Crystal record: SnZnSe2 (I-42d)

SnZnSe2 was built from MgZnSe2 (I-42d) by replacing Mg by Sn.

Method
Quantum ESPRESSO relaxed the cell in PBEsol, with GBRV 1.5 ultrasoft PBEsol pseudopotentials, cutoffs of 60 Ry for the orbitals and 480 Ry for the density, and Gaussian smearing of 0.02 eV. That geometry also served for the hybrid HSE06 (VASP). A copy was also relaxed with r2SCAN (VASP).

Computing times, on virtual CPUs of a shared Intel Xeon server
Method | k-points | One run
PBEsol (Quantum ESPRESSO) | 6×6×6 | 3.7 min on 8 CPUs
r2SCAN (VASP) | 6×6×6 | not given
PBE0 (VASP) | 3×3×3 | not given
HSE06 (VASP) | 3×3×3 | not given
One run is the wall time to compute the 8-atom cell from scratch, at fixed geometry with those k-points, plus any analysis of its bands, orbitals and charges, which differs between methods.

The cell's proportions changed by 71% as it relaxed. A machine-learned potential finds that this structure, once disturbed, distorts and gains at least 63 meV per atom.

Structure
The crystal is tetragonal (I-42d). Its primitive cell in POSCAR format:
SnZnSe2
1.0
-3.4847 3.4847 4.0342
3.4847 -3.4847 4.0342
3.4847 3.4847 -4.0342
Sn Zn Se
2 2 4
Direct
0.75 0.25 0.5
0 0 0
0.25 0.75 0.5
0.5 0.5 0
0.5734 0.625 0.4484
0.375 0.8234 0.9484
0.1766 0.125 0.5516
0.875 0.4266 0.0516

Properties
Property | Method and value
Band gap (eV) | PBEsol gives 0.53, HSE06 gives 1.10, r2SCAN gives 0.91
Formation energy (eV/atom) | PBEsol gives −0.363, r2SCAN gives −0.438
Volume per atom (Å³) | PBEsol gives 24.49, r2SCAN gives 26.35
Harmonic-mean electron mass (m_e) | r2SCAN gives 0.386

In PBEsol the gap is indirect; the valence edge is mainly Se p. PBE0 typically makes a semiconductor's gap 0.5 eV too wide. The hybrid PBE0 in the program VASP disagrees on the band gap, giving 1.64 eV. MS1 in the program VASP has no result, as it relaxes the crystal to another structure. The machine-learned potential SevenNet-0 has no result, as it relaxes the crystal to another structure.